AgIn3Sb3 (I4mm)

This crystal was modelled from CuIn3Sb3 (Fmm2; itself made from In by substitution) by replacing Cu by Ag.

Structure relaxed by PBEsol in the program VASP. Also run on that structure: the hybrid HSE06 (VASP). Relaxed separately: the machine-learned potential PET-OMat-S.

Computing times, on virtual CPUs of a shared Intel Xeon server
Method | k-points | One run
PBEsol (VASP) | 12×12×12 | 2.2 min on 4 CPUs
mBEEF (VASP) | 12×12×12 | 9 min on 8 CPUs
HSE06 (VASP) | 10×10×10 | 3.3 h on 16 CPUs
PET-OMat-S | n/a | under 1 s on 1 CPU
One run is the wall time to compute the 7-atom cell from scratch, at fixed geometry with those k-points, plus any analysis of its bands, orbitals and charges, which differs between methods. HSE06 (VASP) takes its exact exchange from every second k-point along each axis.

A machine-learned potential finds that this structure, once disturbed, distorts and gains at least 60 meV per atom. HSE06 tends to make a metal's bands too wide and its moments too large, so a GGA is often nearer to measurement. The density of states is a broadened average over interpolated bands, and can be 20% or more from the value at the Fermi level itself.

The crystal is tetragonal, I4mm (No. 107), with a = 3.237 Å, c = 32.772 Å. Its sites are Ag 2a (0, 0, 0.2840); In 2a (0, 0, 0.9976), 2a (0, 0, 0.8430), 2a (0, 0, 0.7264); Sb 2a (0, 0, 0.4206), 2a (0, 0, 0.1521), 2a (0, 0, 0.5762).

At 0 K, PET-OMat-S finds a vibration that is very soft or unstable. In PBEsol it is unstable against its elements.

Property | Method and value
Formation energy (eV/atom) | PBEsol gives 0.094, PET-OMat-S gives 0.102
Volume per atom (Å³) | PBEsol gives 24.53, PET-OMat-S gives 25.91
Density of states at E_F (states/eV per atom) | PBEsol gives 0.48, HSE06 gives 0.39

It has no band gap in PBEsol. It has none in HSE06 either.